Relaxed structures from a DFT study of interstitial F in ZrO2 (P42/nmc)

They can include metastable forms and reference structures, such as a clean host or a free molecule. Learned potentials proposed many of the starting structures, and made any amorphous part.

A periodic cell (FO96Zr48, charge -1), relaxed in r2SCAN:
145
Lattice="0 -7.2017 10.4544 7.2017 -10.8025 0 7.2017 10.8025 0" pbc="T T T"
O 7.811 -9.901 0.226
O 4.79 0.9 0.226
O 8.084 -6.357 0.293
O 4.449 -6.258 0.282
O 8.154 -2.741 0.292
O 11.652 -2.74 0.291
O 4.519 -2.643 0.288
O 8.13 0.902 0.279
O 11.675 0.901 0.279
O 4.518 4.448 0.293
O 8.152 4.544 0.282
O 8.084 8.158 0.288
Zr 8.162 -8.166 1.319
Zr 8.105 -4.551 1.32
Zr 11.699 -4.55 1.32
Zr 4.501 -4.45 1.316
Zr 8.086 -0.917 1.29
Zr 11.719 -0.917 1.291
Zr 0.959 -0.836 1.316
Zr 4.441 -0.835 1.318
F 2.7 0.901 1.294
Zr 4.44 2.637 1.316
Zr 8.084 2.722 1.288
Zr 11.719 2.722 1.288
Zr 8.103 6.352 1.315
O 6.339 -8.104 2.316
O 2.701 -4.521 2.342
O 6.301 -4.498 2.335
O 6.263 -0.896 2.317
O 9.903 -0.882 2.331
O 13.543 -0.896 2.318
O 6.26 2.698 2.316
O 9.901 2.685 2.324
O 6.301 6.305 2.334
O 9.903 -7.839 2.404
O 9.902 -4.477 2.355
O 2.699 -1.161 2.402
O 8.114 -9.9 2.926
O 4.508 -6.325 2.883
O 8.079 -6.212 2.92
O 0.878 -2.791 2.924
O 4.522 -2.787 2.922
O 8.095 -2.673 2.892
O 11.709 -2.673 2.892
O 4.488 0.898 2.925
O 8.086 0.901 2.883
O 11.718 0.901 2.883
O 8.094 4.476 2.883
O 4.523 4.595 2.922
Zr 6.29 -9.902 3.927
Zr 2.7 -6.32 3.899
Zr 6.298 -6.294 3.916
Zr 9.902 -6.28 3.934
Zr 2.7 -2.721 3.936
Zr 6.305 -2.708 3.919
Zr 9.901 -2.683 3.909
Zr 13.499 -2.709 3.919
Zr 6.312 0.901 3.926
Zr 9.902 0.9 3.882
Zr 6.304 4.508 3.916
Zr 2.7 0.899 3.96
O 6.314 -11.706 4.947
O 6.311 -8.099 4.942
O 6.288 -0.903 4.947
O 9.903 -0.888 4.949
O 6.291 2.704 4.943
O 9.902 2.689 4.938
O 9.901 -8.115 4.971
O 2.7 -4.545 4.959
O 6.299 -4.5 4.96
O 9.901 -4.46 4.973
O 13.506 -4.501 4.96
O 2.701 -0.885 4.971
O 4.518 -9.902 5.493
O 8.101 -9.902 5.521
O 4.509 -6.311 5.498
O 8.127 -6.298 5.508
O 11.675 -6.299 5.508
O 0.927 -2.703 5.519
O 4.476 -2.703 5.519
O 8.094 -2.691 5.505
O 11.711 -2.692 5.505
O 4.502 0.901 5.521
O 8.085 0.9 5.492
O 8.093 4.491 5.499
Zr 8.103 -11.701 6.544
Zr 4.51 -8.104 6.523
Zr 8.115 -8.095 6.544
Zr 11.69 -8.095 6.545
Zr 0.898 -4.511 6.528
Zr 4.504 -4.511 6.528
Zr 8.116 -4.495 6.537
Zr 11.688 -4.496 6.538
Zr 4.5 -0.899 6.543
Zr 8.099 -0.899 6.531
Zr 11.705 -0.9 6.53
Zr 8.093 2.699 6.523
O 2.701 -8.108 7.541
O 6.299 -11.701 7.559
O 9.902 -11.725 7.581
O 6.306 -8.079 7.554
O 9.902 -8.145 7.58
O 2.701 -4.492 7.559
O 6.307 -4.523 7.557
O 9.902 -4.459 7.579
O 13.498 -4.523 7.557
O 6.303 -0.898 7.559
O 9.902 -0.875 7.56
O 6.297 2.723 7.554
O 8.089 -13.51 8.126
O 4.512 -9.892 8.114
O 8.105 -9.924 8.125
O 0.914 -6.302 8.113
O 4.487 -6.302 8.113
O 8.145 -6.303 8.097
O 11.659 -6.303 8.098
O 4.513 -2.707 8.126
O 8.105 -2.679 8.112
O 11.698 -2.679 8.112
O 4.498 0.879 8.125
O 8.091 0.909 8.114
Zr 6.284 -13.496 9.15
Zr 2.7 -9.895 9.122
Zr 2.701 -6.3 9.122
Zr 6.334 -6.299 9.144
Zr 13.471 -6.299 9.144
Zr 2.7 -2.706 9.13
Zr 6.318 -2.694 9.15
Zr 6.316 -9.909 9.152
Zr 9.902 -9.921 9.181
Zr 9.902 -6.3 9.176
Zr 9.902 -2.682 9.171
Zr 6.286 0.893 9.152
O 6.161 -15.269 10.141
O 2.699 -8.09 10.146
O 6.442 -8.135 10.14
O 13.368 -8.135 10.142
O 6.437 -4.467 10.143
O 9.902 -11.755 10.191
O 6.302 -11.702 10.191
O 9.902 -8.113 10.179
O 2.702 -4.512 10.152
O 9.902 -4.487 10.175
O 6.301 -0.9 10.191
O 9.902 -0.846 10.176

A periodic cell (FO96Zr48, charge -1), relaxed in r2SCAN:
145
Lattice="0 -7.2017 10.4544 7.2017 -10.8025 0 7.2017 10.8025 0" pbc="T T T"
O 7.807 -6.274 0.221
O 4.787 4.498 0.222
O 4.464 -6.301 0.277
O 8.082 -2.753 0.285
O 11.713 -2.756 0.293
O 4.432 -2.646 0.278
O 8.155 0.855 0.289
O 11.656 0.862 0.288
O 0.873 0.96 0.289
O 4.519 0.966 0.286
O 8.134 4.509 0.277
O 8.155 8.145 0.276
Zr 8.155 -8.014 1.295
F 9.897 -6.347 1.304
Zr 11.648 -4.558 1.312
Zr 4.514 -4.468 1.279
Zr 8.157 -4.543 1.327
Zr 8.101 -0.944 1.314
Zr 11.699 -0.946 1.318
Zr 0.906 -0.843 1.312
Zr 4.502 -0.837 1.311
Zr 8.076 2.688 1.286
Zr 11.72 2.688 1.293
Zr 4.418 2.776 1.325
Zr 8.083 6.33 1.282
O 6.344 -8.132 2.316
O 2.696 -4.552 2.314
O 6.333 -4.525 2.31
O 2.705 -0.952 2.339
O 6.298 -0.93 2.329
O 13.5 -0.936 2.325
O 6.251 2.684 2.307
O 9.901 2.696 2.328
O 6.261 6.272 2.314
O 9.883 -8.407 2.385
O 9.908 -4.278 2.418
O 9.896 -0.897 2.35
O 8.077 -10.043 2.932
O 4.517 -6.336 2.88
O 8.107 -6.323 2.922
O 0.894 -2.756 2.877
O 4.504 -2.764 2.881
O 8.081 -2.651 2.91
O 11.719 -2.64 2.914
O 4.517 0.789 2.926
O 8.087 0.909 2.885
O 11.707 0.9 2.887
O 4.483 4.469 2.926
O 8.083 4.467 2.88
Zr 6.298 -9.904 3.911
Zr 2.697 -6.307 3.873
Zr 6.286 -6.302 3.926
Zr 2.699 -2.718 3.896
Zr 6.292 -2.69 3.912
Zr 9.902 -2.678 3.929
Zr 13.507 -2.686 3.91
Zr 2.693 0.881 3.945
Zr 6.298 0.9 3.913
Zr 9.896 0.922 3.903
Zr 6.31 4.501 3.922
Zr 9.894 -6.281 3.953
O 6.321 -8.109 4.946
O 2.699 -4.517 4.928
O 6.31 -4.499 4.936
O 13.493 -4.498 4.937
O 6.279 2.695 4.946
O 9.9 2.711 4.948
O 6.306 -11.7 4.955
O 9.898 -8.077 4.957
O 9.896 -4.504 4.976
O 2.699 -0.951 4.964
O 6.29 -0.894 4.953
O 9.9 -0.86 4.966
O 4.506 -9.892 5.499
O 8.139 -9.903 5.519
O 4.524 -6.303 5.49
O 8.095 -6.294 5.52
O 11.704 -6.293 5.521
O 0.883 -2.709 5.491
O 4.516 -2.708 5.492
O 8.12 -2.69 5.502
O 11.675 -2.693 5.504
O 4.46 0.901 5.522
O 8.091 0.912 5.496
O 8.074 4.5 5.488
Zr 8.096 -11.713 6.524
Zr 4.5 -8.103 6.529
Zr 8.104 -8.094 6.538
Zr 11.697 -8.094 6.539
Zr 0.884 -4.502 6.516
Zr 4.507 -4.503 6.514
Zr 8.113 -4.485 6.544
Zr 11.688 -4.488 6.545
Zr 4.505 -0.91 6.525
Zr 8.116 -0.889 6.532
Zr 11.682 -0.891 6.533
Zr 8.097 2.702 6.528
O 2.698 -4.502 7.528
O 6.302 -4.477 7.549
O 6.291 -11.72 7.553
O 9.9 -11.692 7.563
O 2.697 -8.069 7.559
O 6.298 -8.099 7.556
O 9.901 -8.126 7.574
O 9.9 -4.543 7.58
O 13.494 -4.471 7.552
O 6.31 -0.917 7.553
O 9.899 -0.846 7.572
O 6.299 2.704 7.556
O 8.109 -13.498 8.105
O 4.494 -9.87 8.106
O 8.088 -9.911 8.125
O 0.882 -6.286 8.11
O 4.509 -6.288 8.112
O 8.102 -6.323 8.12
O 11.698 -6.32 8.123
O 4.49 -2.693 8.106
O 8.143 -2.7 8.093
O 11.655 -2.696 8.095
O 4.513 0.891 8.128
O 8.102 0.931 8.105
Zr 6.265 -13.49 9.138
Zr 6.283 -9.885 9.14
Zr 9.903 -9.912 9.129
Zr 2.692 -6.29 9.113
Zr 6.312 -6.302 9.146
Zr 2.7 -2.691 9.108
Zr 6.333 -2.693 9.14
Zr 6.318 0.911 9.144
Zr 2.698 -9.876 9.171
Zr 9.899 -6.319 9.178
Zr 13.485 -6.302 9.155
Zr 9.9 -2.702 9.179
O 6.176 -15.324 10.142
O 6.143 -11.656 10.134
O 2.683 -4.487 10.128
O 6.462 -4.528 10.129
O 6.43 -0.864 10.141
O 9.905 -11.719 10.165
O 9.903 -8.152 10.186
O 6.295 -8.096 10.187
O 13.5 -8.1 10.184
O 2.683 -8.038 10.178
O 9.896 -4.513 10.178
O 9.903 -0.882 10.166

A periodic cell (FO40Zr20, charge -1), relaxed in r2SCAN:
61
Lattice="3.6008 7.2017 -5.2272 3.6008 7.2017 5.2272 7.2017 -3.6008 -5.2272" pbc="T T T"
F 9.93 4.498 -9.145
O 9.728 2.413 -8.023
O 8.121 4.585 -7.595
Zr 6.376 4.378 -6.479
Zr 9.933 4.524 -6.498
O 6.682 6.238 -5.762
O 6.314 2.6 -5.453
O 9.994 2.742 -5.495
O 9.867 6.282 -5.481
O 13.447 9.901 -5.478
O 8.16 4.39 -4.975
O 4.593 4.569 -5.004
O 8.2 8.125 -4.957
O 8.323 0.845 -4.736
O 11.525 8.171 -4.731
Zr 8.176 -1.114 -4.023
Zr 8.062 6.254 -4.036
Zr 11.693 10.13 -4.026
Zr 4.528 2.709 -3.893
Zr 8.135 9.909 -3.947
Zr 4.751 -0.858 -3.818
Zr 8.185 2.643 -3.806
Zr 4.307 6.268 -3.82
Zr 11.673 6.376 -3.8
O 6.263 6.091 -3.114
O 2.739 2.616 -2.892
O 10.046 2.728 -2.872
O 6.319 2.784 -2.887
O 9.815 6.274 -2.863
O 6.528 -0.633 -2.775
O 9.985 9.839 -2.84
O 6.282 9.973 -2.839
O 4.621 0.957 -2.377
O 8.161 4.448 -2.355
O 4.441 4.451 -2.373
O 4.544 8.025 -2.365
O 8.022 8.111 -2.39
O 8.245 11.702 -2.391
O 8.202 1.238 -2.089
O 11.662 7.76 -2.08
Zr 2.765 0.866 -1.401
Zr 6.296 4.553 -1.405
Zr 9.8 8.062 -1.357
Zr 6.465 11.756 -1.364
Zr 9.927 4.512 -1.344
Zr 6.377 0.942 -1.212
Zr 2.685 4.483 -1.21
Zr 6.289 8.242 -1.25
O 5.986 6.378 -0.533
O 2.769 2.624 -0.244
O 6.283 2.795 -0.242
O 10.02 6.314 -0.242
O 6.352 10.02 -0.226
O 1.215 0.704 0.178
O 7.853 4.709 0.169
O 8.068 8.047 0.221
O 4.452 4.495 0.275
O 4.503 8.23 0.254
Zr 4.596 6.368 1.19
O 6.397 6.509 2.116
O 4.498 8.156 2.878

A periodic cell (FO96Zr48, charge -1), relaxed in r2SCAN:
145
Lattice="0 -7.2017 10.4544 7.2017 -10.8025 0 7.2017 10.8025 0" pbc="T T T"
O 7.804 -2.655 0.229
O 12.007 -2.747 0.228
O 4.471 -6.336 0.286
O 8.077 -6.251 0.296
O 4.476 -2.714 0.276
O 8.08 0.836 0.273
O 11.733 0.846 0.3
O 0.941 0.933 0.279
O 4.436 0.956 0.287
O 8.178 4.447 0.297
O 4.53 4.566 0.267
O 8.138 8.114 0.273
Zr 8.11 -8.05 1.32
Zr 4.52 -4.52 1.296
Zr 8.138 -4.406 1.282
F 9.906 -2.709 1.276
Zr 11.676 -0.993 1.287
Zr 0.892 -0.88 1.293
Zr 4.528 -0.877 1.28
Zr 8.198 -0.943 1.35
Zr 8.107 2.645 1.306
Zr 11.708 2.646 1.322
Zr 4.505 2.757 1.302
Zr 8.084 6.28 1.284
Zr 11.608 -4.458 1.35
O 6.305 -8.108 2.331
O 9.919 -8.13 2.339
O 2.709 -4.491 2.331
O 6.347 -4.506 2.325
O 2.701 -0.922 2.325
O 6.345 -0.906 2.297
O 13.47 -0.909 2.327
O 6.306 2.701 2.333
O 6.263 6.3 2.302
O 9.861 -4.766 2.4
O 9.947 -0.653 2.409
O 9.895 2.717 2.353
O 8.101 -9.928 2.884
O 8.082 -6.436 2.936
O 4.51 -6.286 2.889
O 0.891 -2.707 2.877
O 4.521 -2.707 2.877
O 8.12 -2.69 2.922
O 11.69 -2.719 2.924
O 4.516 0.86 2.884
O 8.091 0.945 2.898
O 11.732 1.014 2.929
O 4.518 4.45 2.901
O 8.095 4.538 2.892
Zr 6.31 -9.894 3.917
Zr 2.7 -6.281 3.903
Zr 6.302 -6.313 3.917
Zr 9.895 -6.325 3.94
Zr 2.709 -2.703 3.881
Zr 6.295 -2.703 3.92
Zr 13.517 -2.697 3.918
Zr 2.711 0.879 3.899
Zr 6.306 0.905 3.91
Zr 9.916 0.927 3.928
Zr 6.302 4.5 3.911
Zr 9.904 -2.694 3.974
O 6.293 -11.704 4.948
O 2.705 -4.491 4.95
O 6.329 -4.503 4.947
O 13.482 -4.498 4.944
O 2.712 -0.917 4.939
O 6.317 -0.902 4.931
O 6.294 2.704 4.949
O 6.313 -8.103 4.96
O 9.91 -8.149 4.959
O 9.91 -4.489 4.968
O 9.896 -0.899 4.975
O 9.903 2.744 4.973
O 4.477 -9.898 5.508
O 8.097 -9.916 5.498
O 4.517 -6.294 5.501
O 8.14 -6.304 5.519
O 11.682 -6.306 5.512
O 0.884 -2.702 5.488
O 4.527 -2.706 5.484
O 8.115 -2.698 5.519
O 11.692 -2.695 5.521
O 4.519 0.889 5.499
O 8.117 0.913 5.496
O 8.087 4.514 5.502
Zr 8.089 -11.708 6.526
Zr 4.49 -8.094 6.537
Zr 8.106 -8.115 6.526
Zr 11.718 -8.114 6.527
Zr 0.902 -4.5 6.532
Zr 4.505 -4.503 6.526
Zr 8.11 -4.497 6.54
Zr 11.707 -4.502 6.541
Zr 4.508 -0.908 6.516
Zr 8.12 -0.881 6.537
Zr 11.691 -0.891 6.548
Zr 8.122 2.712 6.536
O 9.903 -11.701 7.542
O 6.3 -8.12 7.549
O 6.308 -0.886 7.541
O 6.296 -11.676 7.557
O 2.703 -8.054 7.577
O 9.911 -8.107 7.558
O 2.703 -4.472 7.558
O 6.302 -4.502 7.556
O 9.91 -4.529 7.577
O 13.509 -4.5 7.561
O 9.902 -0.947 7.582
O 6.317 2.68 7.558
O 8.091 -13.489 8.112
O 4.458 -9.903 8.096
O 8.115 -9.899 8.115
O 0.907 -6.279 8.114
O 4.498 -6.275 8.108
O 8.1 -6.314 8.119
O 11.722 -6.313 8.123
O 4.51 -2.687 8.101
O 8.111 -2.735 8.123
O 11.706 -2.721 8.125
O 4.499 0.897 8.114
O 8.151 0.893 8.086
Zr 6.267 -9.891 9.144
Zr 9.909 -9.899 9.113
Zr 6.295 -6.295 9.137
Zr 9.912 -6.311 9.123
Zr 2.7 -2.693 9.116
Zr 6.315 -2.706 9.137
Zr 6.343 0.892 9.142
Zr 6.288 -13.511 9.163
Zr 2.702 -9.907 9.178
Zr 2.707 -6.285 9.17
Zr 13.525 -6.299 9.157
Zr 9.903 -2.723 9.177
O 9.881 -11.696 10.144
O 6.107 -8.059 10.116
O 6.507 -0.942 10.113
O 6.303 -15.307 10.19
O 6.211 -11.726 10.154
O 2.713 -8.088 10.175
O 9.93 -8.112 10.154
O 13.599 -8.08 10.156
O 9.912 -4.56 10.189
O 6.308 -4.5 10.185
O 2.702 -4.443 10.175
O 9.9 -0.916 10.18

A periodic cell (FO96Zr48, charge +3), relaxed in r2SCAN:
145
Lattice="0 -7.2017 10.4544 7.2017 -10.8025 0 7.2017 10.8025 0" pbc="T T T"
O 4.513 -6.317 0.245
O 8.111 -6.29 0.207
O 4.513 -2.72 0.218
O 11.727 -2.702 0.206
O 0.941 0.882 0.204
O 4.494 0.908 0.222
O 8.127 0.898 0.219
O 11.705 0.882 0.226
O 4.536 4.503 0.22
O 8.11 4.482 0.152
O 8.14 8.089 0.217
O 8.073 -2.699 0.268
Zr 8.185 -8.129 1.232
Zr 0.911 -0.915 1.247
Zr 4.462 -0.893 1.234
Zr 8.105 6.277 1.242
Zr 4.506 -4.503 1.301
Zr 8.122 -4.487 1.302
Zr 11.731 -4.495 1.266
Zr 8.141 -0.885 1.303
Zr 11.738 -0.912 1.256
Zr 4.519 2.685 1.285
Zr 8.09 2.689 1.252
Zr 11.666 2.664 1.311
O 6.354 -8.063 2.286
O 9.941 -8.135 2.33
O 2.695 -4.555 2.331
O 9.937 -4.438 2.331
O 6.272 -0.963 2.296
O 2.686 -0.857 2.304
O 9.965 -0.885 2.328
O 13.527 -0.876 2.321
O 6.312 2.67 2.331
O 9.861 2.68 2.33
O 6.319 6.312 2.312
O 6.304 -4.521 2.406
O 8.106 -9.865 2.833
O 8.21 -6.298 2.761
O 0.914 -2.701 2.825
O 4.433 -2.707 2.781
O 11.762 -2.683 2.811
O 8.087 0.832 2.826
O 4.528 0.872 2.841
O 11.717 0.956 2.849
O 4.504 4.518 2.83
O 8.069 4.496 2.782
O 4.502 -6.366 2.855
O 8.131 -2.64 2.909
Zr 6.422 -6.474 3.683
Zr 6.22 -2.55 3.735
Zr 2.666 -6.286 3.842
Zr 9.999 -2.708 3.82
Zr 6.32 -9.954 3.862
Zr 9.953 -6.311 3.926
Zr 2.669 -2.715 3.891
Zr 13.544 -2.692 3.886
Zr 2.72 0.874 3.858
Zr 9.879 0.887 3.893
Zr 6.311 0.958 3.905
Zr 6.306 4.535 3.856
O 6.285 -11.705 4.948
O 6.142 -8.165 4.911
O 9.984 -8.145 4.924
O 13.471 -4.484 4.929
F 7.118 -4.071 4.87
O 9.614 -0.99 4.938
O 2.766 -0.932 4.935
O 6.536 -0.922 4.934
O 9.91 2.715 4.919
O 6.218 2.771 4.918
O 9.773 -4.453 4.979
O 2.711 -4.449 4.959
O 5.386 -5.558 5.292
O 8.113 -9.925 5.438
O 8.079 -6.439 5.369
O 0.877 -2.682 5.445
O 4.695 -2.721 5.427
O 11.65 -2.692 5.432
O 8.083 1.069 5.411
O 8.1 4.553 5.398
O 4.341 -10.023 5.46
O 4.194 -6.367 5.523
O 11.614 -6.255 5.467
O 4.61 0.849 5.456
Zr 8.098 -11.705 6.526
Zr 4.511 -8.278 6.521
Zr 8.117 -8.191 6.52
Zr 11.722 -8.109 6.49
Zr 0.869 -4.477 6.484
Zr 11.701 -4.492 6.508
Zr 4.517 -0.907 6.498
Zr 8.136 2.826 6.511
Zr 8.174 -4.795 6.602
Zr 11.713 -0.961 6.553
Zr 8.113 -0.597 6.557
Zr 4.42 -4.377 6.693
O 8.223 -2.691 6.701
O 9.918 -11.711 7.542
O 6.312 -8.093 7.53
O 9.896 -8.105 7.545
O 13.496 -4.504 7.536
O 6.325 2.684 7.527
O 6.294 -11.674 7.57
O 2.719 -8.07 7.553
O 9.943 -4.56 7.631
O 2.605 -4.468 7.613
O 6.348 -4.409 7.574
O 6.292 -0.888 7.58
O 9.942 -0.817 7.604
O 0.899 -6.308 8.044
O 8.073 -13.455 8.057
O 8.111 -9.918 8.082
O 4.533 -9.845 8.079
O 11.729 -6.357 8.07
O 8.11 -6.327 8.061
O 4.511 -6.201 8.089
O 4.449 -2.718 8.077
O 11.733 -2.694 8.069
O 4.494 0.922 8.06
O 8.116 0.919 8.064
O 8.162 -2.65 8.165
Zr 2.733 -9.928 9.138
Zr 9.921 -9.903 9.116
Zr 2.704 -6.307 9.118
Zr 6.281 -6.308 9.125
Zr 9.955 -6.326 9.145
Zr 13.513 -6.314 9.108
Zr 6.282 0.898 9.109
Zr 6.329 -13.512 9.161
Zr 6.321 -9.908 9.163
Zr 2.622 -2.682 9.152
Zr 6.216 -2.717 9.168
Zr 10.047 -2.717 9.217
O 6.327 -15.322 10.149
O 6.302 -11.715 10.208
O 9.897 -11.692 10.18
O 2.739 -8.108 10.153
O 6.292 -8.088 10.152
O 9.898 -8.126 10.178
O 13.525 -8.108 10.159
O 2.701 -4.488 10.183
O 6.293 -4.513 10.184
O 9.958 -4.517 10.208
O 6.314 -0.897 10.172
O 9.942 -0.915 10.203

A periodic cell (FO40Zr20, charge +3), relaxed in r2SCAN:
61
Lattice="3.6008 7.2017 -5.2272 3.6008 7.2017 5.2272 7.2017 -3.6008 -5.2272" pbc="T T T"
O 9.93 2.889 -8.029
O 9.977 6.059 -8.034
O 7.939 4.547 -7.682
Zr 6.215 4.532 -6.494
Zr 9.616 4.524 -6.504
O 6.324 2.719 -5.498
O 9.882 2.703 -5.402
O 6.209 6.32 -5.391
O 9.956 6.322 -5.388
O 13.651 9.936 -5.426
O 8.085 0.96 -5.064
O 11.762 8.194 -5.061
O 4.491 4.415 -5.043
O 8.07 4.562 -5.036
O 8.11 8.093 -5.037
F 4.56 8.102 -4.268
Zr 8.094 -0.683 -3.883
Zr 4.512 2.638 -3.917
Zr 8.078 2.756 -3.938
Zr 4.486 6.077 -3.885
Zr 11.744 6.437 -3.925
Zr 8.076 9.867 -3.885
Zr 11.721 9.933 -3.886
Zr 8.098 6.345 -3.847
O 6.302 2.753 -2.861
O 9.925 9.82 -2.881
O 2.744 2.535 -2.806
O 9.839 2.592 -2.798
O 6.241 6.418 -2.774
O 9.901 6.44 -2.805
O 6.253 9.815 -2.774
O 8.049 4.572 -2.463
O 11.823 8.094 -2.452
O 4.674 0.793 -2.448
O 8.064 0.864 -2.433
O 4.45 4.503 -2.428
O 8.155 8.131 -2.431
O 8.094 11.666 -2.446
Zr 2.988 0.875 -1.292
Zr 6.252 4.494 -1.297
Zr 9.7 4.504 -1.265
O 4.49 8.045 -1.273
Zr 9.991 8.091 -1.349
Zr 6.289 11.713 -1.295
Zr 6.376 0.906 -1.237
Zr 2.713 4.485 -1.221
Zr 6.552 8.088 -1.22
O 2.659 2.682 -0.155
O 6.286 2.704 -0.248
O 6.372 6.237 -0.163
O 9.934 6.277 -0.163
O 6.294 9.914 -0.176
O 4.484 4.45 0.177
O 8.131 4.457 0.175
O 4.571 8.067 0.185
O 8.144 8.08 0.198
Zr 4.473 6.155 1.333
Zr 8.116 6.26 1.32
O 4.22 8.119 2.321
O 6.242 6.431 2.43
O 4.532 8.252 3.721

A periodic cell (FO40Zr20, charge +2, atomic moments summing to 0.9 μB), relaxed in r2SCAN:
61
Lattice="3.6008 7.2017 -5.2272 3.6008 7.2017 5.2272 7.2017 -3.6008 -5.2272" pbc="T T T"
O 9.945 2.652 -8.141
O 8.149 4.51 -7.611
Zr 6.322 4.549 -6.564
Zr 9.908 4.536 -6.501
O 9.758 2.728 -5.553
O 13.579 9.906 -5.559
O 6.39 2.751 -5.48
O 6.268 6.333 -5.496
O 9.954 6.332 -5.431
O 4.531 4.449 -4.975
O 8.09 4.623 -5.019
O 8.11 8.149 -4.987
O 11.784 8.097 -4.782
O 7.728 0.83 -4.659
O 9.003 0.992 -4.096
Zr 4.495 2.656 -3.882
Zr 8.002 2.915 -3.947
Zr 11.71 6.249 -3.858
Zr 4.542 6.253 -3.947
Zr 8.125 6.385 -3.908
Zr 8.104 9.943 -3.915
Zr 11.721 9.941 -3.882
Zr 8.199 -1.088 -3.796
F 9.971 2.953 -2.983
O 6.339 6.32 -2.862
O 6.374 -0.849 -2.811
O 2.734 2.741 -2.804
O 6.294 2.7 -2.835
O 9.903 6.303 -2.825
O 9.883 9.946 -2.85
O 6.369 9.828 -2.722
O 4.519 0.909 -2.368
O 8.13 4.447 -2.394
O 4.574 4.525 -2.386
O 4.515 8.093 -2.356
O 8.114 8.09 -2.392
O 8.063 11.821 -2.391
O 11.71 8.115 -2.15
O 8.19 1.054 -2.044
Zr 2.825 4.535 -1.353
Zr 2.721 0.946 -1.288
Zr 6.287 0.916 -1.266
Zr 6.358 4.472 -1.298
Zr 9.942 4.565 -1.255
Zr 6.326 8.081 -1.289
Zr 9.838 8.128 -1.333
Zr 6.392 11.606 -1.139
O 2.66 2.72 -0.201
O 6.331 2.714 -0.215
O 6.319 6.282 -0.228
O 9.875 6.316 -0.235
O 6.311 9.832 -0.139
O 4.505 4.522 0.212
O 8.148 4.503 0.239
O 8.146 8.107 0.231
O 0.9 0.888 0.257
O 4.496 8.073 0.25
Zr 4.694 6.295 1.269
Zr 8.218 6.302 1.309
O 6.383 6.294 2.355
O 4.546 8.118 2.875

A periodic cell (FO40Zr20, charge +3), relaxed in HSE06:
61
Lattice="3.6008 7.2017 -5.2272 3.6008 7.2017 5.2272 7.2017 -3.6008 -5.2272" pbc="T T T"
O 9.943 2.75 -8.097
O 8.132 4.57 -7.578
Zr 10.006 4.512 -6.66
Zr 6.226 4.647 -6.713
F 7.13 3.188 -5.549
O 9.651 6.233 -5.535
O 6.547 6.276 -5.51
O 9.827 2.78 -5.436
O 13.538 9.801 -5.438
O 8.093 0.843 -5.102
O 11.611 8.056 -5.051
O 8.109 8.251 -5.064
O 4.685 4.458 -5.039
Zr 8.144 -0.977 -4.005
Zr 11.764 6.28 -3.99
Zr 11.706 9.849 -3.953
Zr 4.525 6.233 -3.931
Zr 8.098 6.589 -3.92
Zr 8.124 9.984 -3.923
Zr 8.162 2.43 -3.822
Zr 4.454 2.806 -3.754
O 8.198 4.521 -3.686
O 6.352 -0.917 -2.913
O 6.287 6.328 -2.866
O 9.983 6.405 -2.922
O 6.319 9.882 -2.888
O 2.661 2.663 -2.831
O 6.345 2.746 -2.829
O 9.918 2.679 -2.802
O 9.916 9.908 -2.819
O 4.528 8.131 -2.485
O 11.811 8.158 -2.485
O 8.066 11.702 -2.451
O 4.523 0.917 -2.417
O 8.108 0.853 -2.422
O 4.464 4.486 -2.402
O 8.124 8.08 -2.424
O 8.166 4.6 -2.255
Zr 10.061 7.927 -1.528
Zr 6.283 8.087 -1.382
Zr 2.759 0.929 -1.342
Zr 6.268 0.899 -1.309
Zr 6.221 4.502 -1.259
Zr 2.679 4.56 -1.259
Zr 6.303 11.64 -1.337
Zr 10.071 4.38 -1.248
O 2.662 2.715 -0.274
O 9.95 6.224 -0.296
O 6.224 6.298 -0.271
O 6.308 2.731 -0.228
O 6.32 9.92 -0.242
O 4.483 8.144 0.128
O 8.976 8.824 0.061
O 0.967 0.8 0.16
O 4.458 4.538 0.19
O 8.124 4.456 0.219
O 7.848 7.958 0.212
Zr 4.483 6.376 1.244
Zr 8.168 6.144 1.351
O 6.295 6.257 2.327
O 4.532 8.056 2.782

A periodic cell (FO40Zr20, charge +2, net moment 1 μB), relaxed in HSE06:
61
Lattice="3.6008 7.2017 -5.2272 3.6008 7.2017 5.2272 7.2017 -3.6008 -5.2272" pbc="T T T"
O 9.825 2.61 -8.138
O 8.06 4.499 -7.616
Zr 6.283 4.36 -6.511
Zr 9.832 4.528 -6.534
O 10.06 2.68 -5.522
O 6.303 6.148 -5.465
O 9.74 6.342 -5.517
O 13.4 9.878 -5.517
O 6.269 2.628 -5.418
O 8.101 0.875 -5.021
O 8.148 4.387 -4.988
O 7.875 8.089 -4.951
O 11.645 8.094 -5.036
O 4.453 4.47 -4.879
Zr 8.108 6.202 -3.968
Zr 11.657 9.912 -4.006
Zr 7.994 -0.989 -3.936
Zr 4.476 2.643 -3.94
Zr 8.086 2.605 -3.904
Zr 4.512 6.237 -3.864
Zr 11.675 6.397 -3.913
Zr 8.184 9.638 -3.66
O 2.69 2.854 -2.989
O 6.228 9.742 -3.016
O 6.247 -0.921 -2.88
O 9.924 2.648 -2.888
O 6.326 6.272 -2.87
O 9.874 6.251 -2.887
O 6.293 2.686 -2.841
O 9.976 9.84 -2.768
O 8.076 0.853 -2.4
O 8.127 4.458 -2.403
O 4.417 8.031 -2.377
O 11.596 8.051 -2.435
O 4.441 0.897 -2.345
O 8.109 8.065 -2.297
O 4.516 4.549 -2.207
O 8.069 11.457 -2.206
Zr 2.576 4.598 -1.513
Zr 6.401 4.493 -1.373
Zr 2.694 0.643 -1.302
Zr 6.282 0.925 -1.345
Zr 9.919 4.454 -1.316
Zr 6.216 8.082 -1.349
Zr 6.265 11.681 -1.3
Zr 9.906 8.031 -1.231
F 2.179 2.578 -0.604
O 6.163 6.304 -0.26
O 6.323 9.869 -0.347
O 6.25 2.678 -0.22
O 9.924 6.226 -0.243
O 3.796 3.882 0.191
O 8.029 4.52 0.203
O 4.442 8.253 0.188
O 0.873 0.77 0.251
O 8.085 8.028 0.283
O 4.793 4.524 0.71
Zr 8.036 6.27 1.333
Zr 4.448 6.611 1.293
O 6.227 6.292 2.382
O 4.503 8.098 2.823
